Computed properties of CuCo6Ni (Pm)

This crystal was derived from RuCo6Ni (Pm; itself made from Co by substitution) by replacing Ru by Cu.

We optimised the atoms and lattice with plane-wave PBEsol in VASP, keeping the symmetry. For comparison we relaxed it with the machine-learned potential PET-OMat-S.

Computing times, on virtual CPUs of a shared server
Method | k-points | One run
PBEsol (VASP) | 8×14×5 | 2.2 min on 12 CPUs
PET-OMat-S | n/a | under 1 s on 1 CPU
One run is the wall time to compute the 8-atom cell from scratch, at fixed geometry with those k-points, plus any analysis of its bands, orbitals and charges, which differs between methods.

The density of states is a broadened average over interpolated bands, and can be 20% or more from the value at the Fermi level itself. The spins were started parallel, and another order may lie lower.

data_CuCo6Ni
_symmetry_space_group_name_H-M 'Pm'
_symmetry_Int_Tables_number 6
_cell_length_a 4.288
_cell_length_b 2.438
_cell_length_c 8.126
_cell_angle_alpha 90
_cell_angle_beta 99.13
_cell_angle_gamma 90
loop_
_atom_site_label
_atom_site_fract_x
_atom_site_fract_y
_atom_site_fract_z
Co1 0.9959 0 0.9985
Co2 0.7508 0.5 0.7526
Co3 0.5037 0 0.501
Co4 0.4975 0.5 0.999
Co5 0.2562 0 0.7548
Co6 0.7443 0 0.2454
Ni1 0.2491 0.5 0.2488
Cu1 0.0026 0.5 0.4998

Formation energy (eV/atom): PBEsol gives 0.060, PET-OMat-S gives 0.057
Spin moment per atom (μB): PBEsol gives 1.27
Volume per atom (Å³): PBEsol gives 10.49, PET-OMat-S gives 10.97
Bulk modulus (GPa): PET-OMat-S gives 181
Density of states at E_F (states/eV per atom): PBEsol gives 1.13

It has no band gap in PBEsol, and the states at the Fermi level are mainly Co d.

At 0 K, PET-OMat-S finds no imaginary vibration in a supercell of 64 atoms. In PBEsol it is unstable against its elements.